Computed properties of Co3Pb (Cmcm)

This crystal was built from Co3Si (Cmcm) by replacing Si by Pb.

The geometry is from PBEsol (our DFT code, 420 eV cutoff) under symmetry constraints. Values from the hybrid HSE06 (our DFT code) and the machine-learned potential PET-OMat-S follow a separate relaxation.

Computing times, on virtual CPUs of a shared AMD EPYC server
Method | k-points | One run
PBEsol (our DFT code) | 8×8×11 | 2.1 min on 1 CPU
r2SCAN (our DFT code) | 8×8×11 | 62 s on 2 CPUs
HSE06 (our DFT code) | 7×7×9 | 86 s on 16 CPUs
PET-OMat-S | n/a | under 1 s on 1 CPU
PBEsol+DMFT (w2dynamics) | 10×6×6 | not given
One run is the wall time to compute the 8-atom cell from scratch, at fixed geometry with those k-points, plus any analysis of its bands, orbitals and charges, which differs between methods. DMFT's k-points and times are for primitive cells, which can have fewer atoms, and one run covers its bands and all the iterations of its loop.

A machine-learned potential finds that this structure, once disturbed, distorts and gains at least 75 meV per atom. HSE06 tends to make a metal's bands too wide and its moments too large, so a GGA is often nearer to measurement. Bulk Co3Pb was computed with parallel spins. At its relaxed geometry under PBEsol, the lower of two antiparallel starts ends about 20 meV per magnetic atom higher, and no other order was tried.

Formation energy (eV/atom): PBEsol gives 0.397, PET-OMat-S gives 0.407
Spin moment per atom (μB): PBEsol gives 0.85, HSE06 gives 1.31
Volume per atom (Å³): PBEsol gives 13.45, PET-OMat-S gives 14.29
Bulk modulus (GPa): PBEsol gives 138

It has no band gap in PBEsol, and the states at the Fermi level are mainly Co d. It has none in HSE06 either. SOGGA11 in the program VASP disagrees on the formation energy, giving 0.251 eV/atom. Dynamical mean-field theory (PBEsol+DMFT in w2dynamics; U = 7.3 eV and J = 0.88 eV on Co d) describes the paramagnet at 600 K. Such results depend on U and J. The paramagnet is a Fermi liquid. It has a mass enhancement of 2.3 and unscreened d moments of up to 0.9 μB.

At 0 K, PBEsol finds no imaginary vibration at the zone centre, though r2SCAN in our DFT code finds a vibration that is very soft or unstable. In PBEsol it is unstable against its elements.

The crystal is orthorhombic (Cmcm). Its primitive cell in JSON:
{"lattice_angstrom": [[3.5517, -4.0445, 0.0], [3.5517, 4.0445, 0.0], [0.0, 0.0, 3.7448]], "species": ["Pb", "Pb", "Co", "Co", "Co", "Co", "Co", "Co"], "fractional": [[0.3388, 0.6612, 0.75], [0.6612, 0.3388, 0.25], [0.9076, 0.0924, 0.75], [0.0924, 0.9076, 0.25], [0.8585, 0.6504, 0.75], [0.1415, 0.3496, 0.25], [0.6504, 0.8585, 0.25], [0.3496, 0.1415, 0.75]]}